Relaxed structures: Na3Ba3Sb2Bi

Shear strain was applied to Na3Ba3Sb2Bi between [11-20] and [0001]. The strain is the decrease of the right angle between them, in hundredths of a radian. Indices refer to the conventional cell of the ordered crystal (P-62m). Only the atoms relaxed in the strained cells.

Na3Ba3Sb2Bi (P-62m), relaxed in HSE06 (VASP):
{"group": "P-62m", "cell": {"a": 8.564, "c": 5.08}, "sites": [["Ba", "3g", 0, 0.5792, 0.5], ["Bi", "1b", 0, 0, 0.5], ["Na", "3f", 0, 0.2434, 0], ["Sb", "2c", "1/3", "2/3", 0]]}

Na3Ba3Sb2Bi (P-62m), relaxed in r2SCAN (VASP):
{"group": "P-62m", "cell": {"a": 8.573, "c": 5.093}, "sites": [["Ba", "3g", 0, 0.5793, 0.5], ["Bi", "1b", 0, 0, 0.5], ["Na", "3f", 0, 0.2432, 0], ["Sb", "2c", "1/3", "2/3", 0]]}

Na3Ba3Sb2Bi (P-62m), relaxed in BLYP (VASP):
{"group": "P-62m", "cell": {"a": 8.77, "c": 5.168}, "sites": [["Ba", "3g", 0, 0.5824, 0.5], ["Bi", "1b", 0, 0, 0.5], ["Na", "3f", 0, 0.2449, 0], ["Sb", "2c", "1/3", "2/3", 0]]}

Na3Ba3Sb2Bi (P-62m), +1.2% shear strain between [11-20] and [0001], relaxed in HSE06 (VASP):
{"group": "Cm", "cell": {"a": 8.564, "b": 14.833, "c": 5.08, "beta": 90.69}, "sites": [["Ba", "2a", 0.4207, 0, 0.5], ["Ba", "4b", 0.2897, 0.2896, 0.5], ["Bi", "2a", 0, 0, 0.5], ["Na", "2a", 0.2565, 0.5, 0.0006], ["Na", "4b", 0.1217, 0.1217, 0.9997], ["Sb", "4b", 0.5, 0.1667, 0]]}

Na3Ba3Sb2Bi (P-62m), +1.2% shear strain between [11-20] and [0001], relaxed in PBEsol (GPAW):
{"group": "Cm", "cell": {"a": 8.468, "b": 14.667, "c": 5.04, "beta": 90.69}, "sites": [["Ba", "2a", 0.4209, 0, 0.4999], ["Ba", "4b", 0.2896, 0.2895, 0.5], ["Bi", "2a", 0.0001, 0, 0.5], ["Na", "2a", 0.2557, 0.5, 0.0004], ["Na", "4b", 0.1221, 0.1221, 0.9998], ["Sb", "4b", 0.5, 0.1667, 0]]}

Na3Ba3Sb2Bi (P-62m), +1.2% shear strain between [11-20] and [0001], relaxed in r2SCAN (VASP):
{"group": "Cm", "cell": {"a": 8.572, "b": 14.848, "c": 5.093, "beta": 90.69}, "sites": [["Ba", "2a", 0.4207, 0, 0.5], ["Ba", "4b", 0.2896, 0.2896, 0.5], ["Bi", "2a", 0, 0, 0.5], ["Na", "2a", 0.2567, 0.5, 0.0003], ["Na", "4b", 0.1217, 0.1216, 0.9999], ["Sb", "4b", 0.5, 0.1667, 0]]}

Na3Ba3Sb2Bi (P-62m), +2.4% shear strain between [11-20] and [0001], relaxed in HSE06 (VASP):
{"group": "Cm", "cell": {"a": 8.565, "b": 14.833, "c": 5.08, "beta": 91.38}, "sites": [["Ba", "2a", 0.4207, 0, 0.5], ["Ba", "4b", 0.2897, 0.2897, 0.5], ["Bi", "2a", 0.0001, 0, 0.5], ["Na", "2a", 0.2565, 0.5, 0.0012], ["Na", "4b", 0.1217, 0.1218, 0.9995], ["Sb", "4b", 0.4999, 0.1666, 0]]}

Na3Ba3Sb2Bi (P-62m), +2.4% shear strain between [11-20] and [0001], relaxed in PBEsol (GPAW):
{"group": "Cm", "cell": {"a": 8.469, "b": 14.667, "c": 5.04, "beta": 91.38}, "sites": [["Ba", "2a", 0.4208, 0, 0.4999], ["Ba", "4b", 0.2896, 0.2896, 0.5001], ["Bi", "2a", 0.0001, 0, 0.5], ["Na", "2a", 0.2556, 0.5, 0.0008], ["Na", "4b", 0.1222, 0.1222, 0.9996], ["Sb", "4b", 0.4999, 0.1666, 0]]}

Na3Ba3Sb2Bi (P-62m), +2.4% shear strain between [11-20] and [0001], relaxed in r2SCAN (VASP):
{"group": "Cm", "cell": {"a": 8.573, "b": 14.848, "c": 5.093, "beta": 91.38}, "sites": [["Ba", "2a", 0.4206, 0, 0.5], ["Ba", "4b", 0.2897, 0.2897, 0.5001], ["Bi", "2a", 0.0001, 0, 0.5], ["Na", "2a", 0.2566, 0.5, 0.0007], ["Na", "4b", 0.1217, 0.1216, 0.9996], ["Sb", "4b", 0.4999, 0.1666, 0]]}

Na3Ba3Sb2Bi (P-62m), +3.6% shear strain between [11-20] and [0001], relaxed in HSE06 (VASP):
{"group": "Cm", "cell": {"a": 8.565, "b": 14.833, "c": 5.081, "beta": 92.06}, "sites": [["Ba", "2a", 0.4205, 0, 0.4999], ["Ba", "4b", 0.2899, 0.2898, 0.4999], ["Bi", "2a", 0.0002, 0, 0.5001], ["Na", "2a", 0.2562, 0.5, 0.0017], ["Na", "4b", 0.1218, 0.1218, 0.9993], ["Sb", "4b", 0.4998, 0.1666, 0.9999]]}

Na3Ba3Sb2Bi (P-62m), +3.6% shear strain between [11-20] and [0001], relaxed in PBEsol (GPAW):
{"group": "Cm", "cell": {"a": 8.469, "b": 14.667, "c": 5.04, "beta": 92.06}, "sites": [["Ba", "2a", 0.4207, 0, 0.4998], ["Ba", "4b", 0.2898, 0.2897, 0.5001], ["Bi", "2a", 0.0003, 0, 0.5], ["Na", "2a", 0.2555, 0.5, 0.0012], ["Na", "4b", 0.1222, 0.1223, 0.9994], ["Sb", "4b", 0.4998, 0.1665, 0]]}

Na3Ba3Sb2Bi (P-62m), +3.6% shear strain between [11-20] and [0001], relaxed in r2SCAN (VASP):
{"group": "Cm", "cell": {"a": 8.574, "b": 14.848, "c": 5.094, "beta": 92.06}, "sites": [["Ba", "2a", 0.4205, 0, 0.5001], ["Ba", "4b", 0.2899, 0.2898, 0.5], ["Bi", "2a", 0.0002, 0, 0.4999], ["Na", "2a", 0.2565, 0.5, 0.0022], ["Na", "4b", 0.1217, 0.1216, 0.9989], ["Sb", "4b", 0.4998, 0.1666, 0]]}

Na3Ba3Sb2Bi (P-62m), +3.6% shear strain between [11-20] and [0001], relaxed in BLYP (VASP):
{"group": "Cm", "cell": {"a": 8.771, "b": 15.19, "c": 5.17, "beta": 92.06}, "sites": [["Ba", "2a", 0.4173, 0, 0.501], ["Ba", "4b", 0.2915, 0.2913, 0.4994], ["Bi", "2a", 0.0002, 0, 0.4999], ["Na", "2a", 0.2545, 0.5, 0.0034], ["Na", "4b", 0.1227, 0.1226, 0.9983], ["Sb", "4b", 0.4998, 0.1666, 0.0001]]}
